Co2RhNi3Mg6 (Immm)

Co2RhNi3Mg6 was modelled from RhNiZn2 (Fm-3m) by replacing 66.7% of the Rh by Co in an ordered pattern, then replacing Zn by Mg.

The geometry is from r2SCAN (500 eV cutoff) under symmetry constraints. Values from the hybrid HSE06, PBEsol and the machine-learned potential SevenNet-l3i5 follow a separate relaxation.

Computing times, on virtual CPUs of a shared AMD EPYC server
Method | k-points | One run
r2SCAN | 7×7×7 | 95 s on 1 CPU
PBEsol | 7×7×7 | 67 s on 1 CPU
r2SCAN (second run) | 7×7×7 | 60 s on 1 CPU
HSEsol | 7×7×7 | 91 s on 12 CPUs
HSE06 | 7×7×7 | 84 s on 12 CPUs
SevenNet-l3i5 | n/a | under 1 s on 1 CPU
One run is the wall time to compute the 12-atom cell from scratch, at fixed geometry with those k-points, plus any analysis of its bands, orbitals and charges, which differs between methods.

The properties listed below are for a state with no moment on Co or Ni. HSE06 tends to make a metal's bands too wide and its moments too large, so a GGA is often nearer to measurement. The density of states is a broadened average over interpolated bands, and can be 20% or more from the value at the Fermi level itself.

Property | r2SCAN | HSE06 | PBEsol | SevenNet-l3i5
Formation energy (eV/atom) | −0.001 | −0.029 | −0.031 | −0.106
Volume per atom (Å³) | 13.72 | 13.69 | 13.65 | 14.27
Bulk modulus (GPa) | n/a | n/a | 106 | 100
Density of states within 0.4 eV of E_F (states/eV per atom) | 0.63 | 0.36 | 0.91 | n/a
Shear modulus (GPa) | n/a | n/a | 57 | 32
Debye temperature from elasticity (K) | n/a | n/a | 447 | 342
Highest phonon at Γ (cm⁻¹) | 347 | n/a | 344 | 314

It has no band gap in r2SCAN, and the states at the Fermi level are mainly Co d and Ni d. It has none in HSEsol or HSE06 either.

At 0 K, r2SCAN finds no imaginary vibration at the zone centre.

Orthorhombic, Immm (No. 71), with a = 4.265 Å, b = 6.033 Å, c = 12.800 Å
Ni 4i (0, 0, 0.3326), 2a (0, 0, 0)
Mg 4h (1/2, 0.246, 0), 8l (0, 0.248, 0.1677)
Co 4j (1/2, 0, 0.1671)
Rh 2d (0, 1/2, 0)